Relaxed structures: WMoTe2SSe

In WMoTe2SSe, one Mo atom in 4 (site 2 of 2) was replaced by Sn or Ta. All runs used one cell of 24 atoms, in which the atoms and the lattice relaxed.

WMoTe2SSe (P1), relaxed in r2SCAN+D3(BJ) (VASP):
24
Lattice="3.3804 5.8177 -0.001 -3.3777 5.8161 0.0019 1.683 -2.9078 13.7794" pbc="T T T"
Te -1.689 6.808 1.608
Te 1.69 6.808 1.606
S -0.003 3.885 2.072
S -0.002 9.702 2.072
W -0.001 1.956 3.516
W -1.693 4.86 3.512
W 1.686 4.861 3.511
W 0 7.773 3.516
S 1.689 0.977 4.953
S 1.69 6.794 4.953
Te -0.002 3.899 5.427
Te 3.377 3.9 5.425
Se -0.004 1.918 8.554
Se -1.693 4.838 8.57
Se 1.687 4.838 8.569
Se -0.002 7.735 8.555
Mo 1.686 0.965 10.18
Mo -0.002 3.858 10.183
Mo 3.377 3.859 10.181
Mo 1.688 6.782 10.181
Te 1.686 -0.978 12.046
Te 1.688 4.839 12.047
Te -0.002 1.917 12.065
Te 3.377 1.918 12.063

WMoTe2SSe (P1), relaxed in rev-vdW-DF2 (VASP):
24
Lattice="3.3816 5.8168 0.0003 -3.3813 5.8167 0.0004 1.6905 -2.9083 13.7827" pbc="T T T"
Te -1.691 6.807 1.586
Te 1.691 6.807 1.586
S 0 3.882 2.05
S 0 9.699 2.051
W 0 1.953 3.516
W -1.691 4.858 3.506
W 1.69 4.858 3.506
W 0 7.77 3.516
S 1.691 0.974 4.969
S 1.691 6.791 4.97
Te 0 3.898 5.444
Te 3.381 3.898 5.444
Se 0 1.919 8.539
Se 0 7.736 8.539
Se -1.691 4.84 8.556
Se 1.691 4.84 8.556
Mo 1.691 0.968 10.185
Mo 0 3.859 10.188
Mo 3.382 3.859 10.187
Mo 1.691 6.785 10.186
Te 1.691 -0.976 12.07
Te 0 1.918 12.09
Te 3.382 1.918 12.09
Te 1.691 4.841 12.07

Sn substituting for Mo (site 2 of 2) in WMoTe2SSe (P1), 1 in 4, relaxed in r2SCAN+D3(BJ) (VASP):
24
Lattice="3.3965 5.8997 0.0367 -3.399 5.9013 -0.0156 1.8051 -2.9267 13.861" pbc="T T T"
Te -1.642 6.939 1.649
Te 1.747 6.937 1.684
S 0.046 3.976 2.133
S 0.045 9.875 2.144
W -1.663 4.967 3.546
W 0.039 2.017 3.551
W 1.733 4.964 3.576
W 0.036 7.918 3.57
S 1.723 1.02 4.991
S 1.728 6.921 5.002
Te 0.018 3.975 5.462
Te 3.421 3.986 5.488
Se 0.052 7.52 8.288
Se 1.638 5.047 8.561
Se 0.027 2.032 8.709
Se -1.615 5.049 8.658
Sn 3.382 3.576 9.89
Mo 1.762 1.094 10.265
Mo 0.09 3.979 10.299
Mo 1.699 6.93 10.287
Te 0.024 2.023 12.118
Te 2.02 4.886 12.066
Te 1.902 -0.807 12.236
Te 3.422 1.664 12.413

Sn substituting for Mo (site 2 of 2) in WMoTe2SSe (P1), 1 in 4, relaxed in rev-vdW-DF2 (VASP):
24
Lattice="3.3985 5.899 0.0303 -3.3996 5.8997 -0.0006 1.7619 -2.9158 13.8325" pbc="T T T"
Te -1.664 6.946 1.631
Te 1.727 6.948 1.657
S 0.026 3.984 2.109
S 0.026 9.882 2.125
W 0.024 2.025 3.547
W -1.679 4.973 3.546
W 1.719 4.972 3.563
W 0.02 7.925 3.571
S 1.712 1.026 4.997
S 1.718 6.927 5.013
Te 0.01 3.982 5.478
Te 3.411 3.994 5.494
Se 0.027 7.512 8.247
Se -1.618 5.074 8.6
Se 1.627 5.053 8.554
Se 0.011 2.031 8.668
Sn 3.412 3.568 9.914
Mo 1.756 1.096 10.246
Mo 0.048 3.978 10.275
Mo 1.673 6.948 10.267
Te 0.01 2.02 12.122
Te 1.921 4.91 12.093
Te 1.805 -0.852 12.193
Te 3.41 1.674 12.438

Ta substituting for Mo (site 2 of 2) in WMoTe2SSe (P1), 1 in 4, relaxed in r2SCAN+D3(BJ) (VASP):
24
Lattice="3.4047 5.8625 -0.0119 -3.4047 5.8625 -0.012 1.7025 -2.9598 13.6385" pbc="T T T"
Te -1.703 6.854 1.592
Te 1.703 6.857 1.591
S 0 3.909 2.07
S 0 9.773 2.058
W 0 1.967 3.51
W -1.702 4.897 3.499
W 1.701 4.897 3.498
W 0 7.831 3.495
S 1.704 0.985 4.93
S 1.701 6.848 4.918
Te 0 3.932 5.402
Te 3.404 3.932 5.4
Se 0 1.905 8.434
Se -1.685 4.852 8.425
Se 1.685 4.852 8.425
Se 0 7.75 8.395
Mo 1.709 0.944 10.029
Mo 0 3.865 10.029
Ta 3.405 3.86 10.006
Mo 1.696 6.807 10.017
Te 1.72 -0.997 11.919
Te 0 1.907 11.894
Te 3.405 1.888 11.931
Te 1.685 4.865 11.907

Ta substituting for Mo (site 2 of 2) in WMoTe2SSe (P1), 1 in 4, relaxed in rev-vdW-DF2 (VASP):
24
Lattice="3.4066 5.8617 -0.0132 -3.4068 5.8617 -0.0137 1.7042 -2.9629 13.6382" pbc="T T T"
Te -1.704 6.851 1.569
Te 1.704 6.854 1.569
S 0 3.904 2.049
S 0 9.768 2.035
W 0 1.963 3.511
W -1.703 4.893 3.494
W 1.702 4.893 3.493
W -0.001 7.827 3.495
S 1.705 0.982 4.947
S 1.701 6.844 4.933
Te 0 3.931 5.419
Te 3.406 3.93 5.417
Se 0.001 1.903 8.413
Se -1.685 4.851 8.406
Se 1.686 4.851 8.406
Se 0.001 7.748 8.372
Mo 1.712 0.944 10.028
Mo 0.001 3.863 10.028
Ta 3.408 3.859 10.006
Mo 1.696 6.806 10.015
Te 1.722 -0.997 11.939
Te 0.001 1.906 11.913
Te 1.686 4.865 11.925
Te 3.408 1.888 11.952
